Relaxed structures: SrSnTe2

In SrSnTe2, every Sr atom was replaced by Ca or Ba. Each began in the structure of SrSnTe2, and the atoms and the lattice relaxed within its symmetry.

SrSnTe2 (R-3m), relaxed in mBEEF (VASP):
{"group": "R-3m", "cell": {"a": 4.653, "c": 22.834}, "sites": [["Sn", "3b", 0, 0, 0.5], ["Sr", "3a", 0, 0, 0], ["Te", "6c", 0, 0, 0.2456]]}

CaSnTe2 (R-3m), relaxed in mBEEF (VASP):
{"group": "R-3m", "cell": {"a": 4.531, "c": 22.377}, "sites": [["Ca", "3a", 0, 0, 0], ["Sn", "3b", 0, 0, 0.5], ["Te", "6c", 0, 0, 0.2496]]}

CaSnTe2 (R-3m), relaxed in LDA (SIESTA):
{"group": "R-3m", "cell": {"a": 4.428, "c": 21.964}, "sites": [["Ca", "3a", 0, 0, 0], ["Sn", "3b", 0, 0, 0.5], ["Te", "6c", 0, 0, 0.2512]]}

BaSnTe2 (R-3m), relaxed in r2SCAN (VASP):
{"group": "R-3m", "cell": {"a": 4.753, "c": 23.516}, "sites": [["Ba", "3a", 0, 0, 0], ["Sn", "3b", 0, 0, 0.5], ["Te", "6c", 0, 0, 0.2422]]}

BaSnTe2 (R-3m), relaxed in mBEEF (VASP):
{"group": "R-3m", "cell": {"a": 4.76, "c": 23.497}, "sites": [["Ba", "3a", 0, 0, 0], ["Sn", "3b", 0, 0, 0.5], ["Te", "6c", 0, 0, 0.2418]]}

BaSnTe2 (R-3m), relaxed in LDA (SIESTA):
{"group": "R-3m", "cell": {"a": 4.651, "c": 23.061}, "sites": [["Ba", "3a", 0, 0, 0], ["Sn", "3b", 0, 0, 0.5], ["Te", "6c", 0, 0, 0.2427]]}

CaSnTe2 (R-3m), held on the lattice of SrSnTe2, relaxed in r2SCAN (VASP):
{"group": "R-3m", "cell": {"a": 4.635, "c": 22.904}, "sites": [["Ca", "3a", 0, 0, 0], ["Sn", "3b", 0, 0, 0.5], ["Te", "6c", 0, 0, 0.2502]]}

CaSnTe2 (R-3m), held on the lattice of SrSnTe2, relaxed in PBEsol (Quantum ESPRESSO):
{"group": "R-3m", "cell": {"a": 4.559, "c": 22.63}, "sites": [["Ca", "3a", 0, 0, 0], ["Sn", "3b", 0, 0, 0.5], ["Te", "6c", 0, 0, 0.25]]}

CaSnTe2 (R-3m), held on the lattice of SrSnTe2, relaxed in mBEEF (VASP):
{"group": "R-3m", "cell": {"a": 4.653, "c": 22.835}, "sites": [["Ca", "3a", 0, 0, 0], ["Sn", "3b", 0, 0, 0.5], ["Te", "6c", 0, 0, 0.2496]]}

CaSnTe2 (R-3m), held on the lattice of SrSnTe2, relaxed in LDA (SIESTA):
{"group": "R-3m", "cell": {"a": 4.537, "c": 22.489}, "sites": [["Ca", "3a", 0, 0, 0], ["Sn", "3b", 0, 0, 0.5], ["Te", "6c", 0, 0, 0.2509]]}
